Relaxed structures: Si

The crystal structure of Si was changed from P43212 to lonsdaleite, P42/mnm or diamond. The composition was held, and the atoms and the lattice relaxed within each structure's symmetry.

Si (P43212), relaxed in optPBE-vdW (VASP):
{"group": "P4_32_12", "cell": {"a": 5.716, "c": 6.865}, "sites": [["Si", "4a", 0.0806, 0.0806, 0], ["Si", "8b", 0.1268, 0.6662, 0.9891]]}

Si (P43212), relaxed in AM05 (VASP):
{"group": "P4_32_12", "cell": {"a": 5.626, "c": 6.704}, "sites": [["Si", "4a", 0.0828, 0.0828, 0], ["Si", "8b", 0.1304, 0.6665, 0.9992]]}

Si (P63/mmc), relaxed in HSE06 (VASP):
{"group": "P6_3/mmc", "cell": {"a": 3.825, "c": 6.324}, "sites": [["Si", "4f", "1/3", "2/3", 0.063]]}

Si (P63/mmc), relaxed in optPBE-vdW (VASP):
{"group": "P6_3/mmc", "cell": {"a": 3.859, "c": 6.386}, "sites": [["Si", "4f", "1/3", "2/3", 0.0631]]}

Si (P63/mmc), relaxed in AM05 (VASP):
{"group": "P6_3/mmc", "cell": {"a": 3.828, "c": 6.324}, "sites": [["Si", "4f", "1/3", "2/3", 0.0629]]}

Si (P42/mnm), relaxed in HSE06 (VASP):
{"group": "P4_2/mnm", "cell": {"a": 5.354, "c": 9.577}, "sites": [["Si", "4d", 0, 0.5, 0.25], ["Si", "8j", 0.1559, 0.1559, 0.1237]]}

Si (P42/mnm), relaxed in PBEsol (GPAW):
{"group": "P4_2/mnm", "cell": {"a": 5.36, "c": 9.597}, "sites": [["Si", "4d", 0, 0.5, 0.25], ["Si", "8j", 0.156, 0.156, 0.1237]]}

Si (P42/mnm), relaxed in r2SCAN (VASP):
{"group": "P4_2/mnm", "cell": {"a": 5.357, "c": 9.596}, "sites": [["Si", "4d", 0, 0.5, 0.25], ["Si", "8j", 0.1561, 0.1561, 0.1236]]}

Si (P42/mnm), relaxed in optPBE-vdW (VASP):
{"group": "P4_2/mnm", "cell": {"a": 5.389, "c": 9.689}, "sites": [["Si", "4d", 0, 0.5, 0.25], ["Si", "8j", 0.1565, 0.1565, 0.1234]]}

Si (P42/mnm), relaxed in AM05 (VASP):
{"group": "P4_2/mnm", "cell": {"a": 5.36, "c": 9.579}, "sites": [["Si", "4d", 0, 0.5, 0.25], ["Si", "8j", 0.1558, 0.1558, 0.1239]]}

Si (P42/mnm), relaxed in LDA (SIESTA):
{"group": "P4_2/mnm", "cell": {"a": 5.338, "c": 9.575}, "sites": [["Si", "4d", 0, 0.5, 0.25], ["Si", "8j", 0.1563, 0.1563, 0.1236]]}

Si (Fd-3m), relaxed in HSE06 (VASP):
{"group": "Fd-3m", "origin": 2, "cell": {"a": 5.433}, "sites": [["Si", "8b", 0.125, 0.125, 0.625]]}

Si (Fd-3m), relaxed in optPBE-vdW (VASP):
{"group": "Fd-3m", "origin": 2, "cell": {"a": 5.483}, "sites": [["Si", "8b", 0.125, 0.125, 0.625]]}

Si (Fd-3m), relaxed in AM05 (VASP):
{"group": "Fd-3m", "origin": 2, "cell": {"a": 5.436}, "sites": [["Si", "8b", 0.125, 0.125, 0.625]]}
